Bi4SeS3Te2 (Pm)

Bi4SeS3Te2 was derived from Bi2Se2Te (R-3m) by replacing 75% of the Se by S in an ordered pattern.

How was it computed?
Our DFT code relaxed the cell in r2SCAN+D3(BJ), with our DFT code's soft PAW datasets, plane waves to 500 eV, Gaussian smearing of 0.02 eV. A copy was also relaxed with the hybrid HSE06+D3(BJ) (our DFT code) and rVV10 (our DFT code).

Computing times, on virtual CPUs of a shared Intel Xeon server
Method | k-points | One run
r2SCAN+D3(BJ) (our DFT code) | 6×4×3 | 3.4 min on 1 CPU
rVV10 (our DFT code) | 6×4×3 | 2.7 min on 1 CPU
r2SCAN (VASP) | 6×4×3 | not given
OFR2 (VASP) | 6×4×3 | not given
HSE06+D3(BJ) (our DFT code) | 4×2×2 | 2.9 min on 2 CPUs
One run is the wall time to compute the 10-atom cell from scratch, at fixed geometry with those k-points, plus any analysis of its bands, orbitals and charges, which differs between methods. Semilocal runs correct the energies, forces and stresses of HSE06+D3(BJ) (our DFT code) for a coarse k-mesh, and a single run's time leaves them out.

Spin-orbit coupling is left out of the properties listed below, though the crystal holds Bi and Te. The formation energy's elemental references include the S8 molecule. HSE06+D3(BJ) (our DFT code): In tests on layered crystals, this functional made a layer's own lattice about 1% too small, and put the layers about 3% too close. The HSE06+D3(BJ) k-mesh is coarse, which can put its gap about 0.05 eV off.

What does the calculation predict?
Property | r2SCAN+D3(BJ) | HSE06+D3(BJ) | rVV10
Band gap (eV) | 1.29 | 1.45 | 0.77
Formation energy (eV/atom) | −0.352 | −0.345 | −0.331
Volume per atom (Å³) | 29.39 | 27.65 | 30.32
Harmonic-mean electron mass (m_e) | 0.181 | 0.163 | 0.140

In r2SCAN+D3(BJ) the gap is indirect; the valence edge is mainly S p and Se p; the conduction edge is mainly Bi p.

What is known of its stability?
At 0 K, r2SCAN+D3(BJ) finds no imaginary vibration at the zone centre.

Where are the atoms?
The crystal is monoclinic (Pm). Its primitive cell in POSCAR format:
Bi4SeS3Te2
1.0
-2.0867 -3.6143 0
-6.2615 3.6151 -0.0033
2.0836 -1.203 -9.7377
S Se Te Bi
3 1 2 4
Direct
0 0.7875 0.3586
0.5 0.2841 0.3595
0 0.216 0.6433
0.5 0.7084 0.6261
0 0.0009 0.001
0.5 0.5009 0.0043
0.5 0.0979 0.7821
0 0.5898 0.7806
0.5 0.9082 0.2223
0 0.4062 0.2221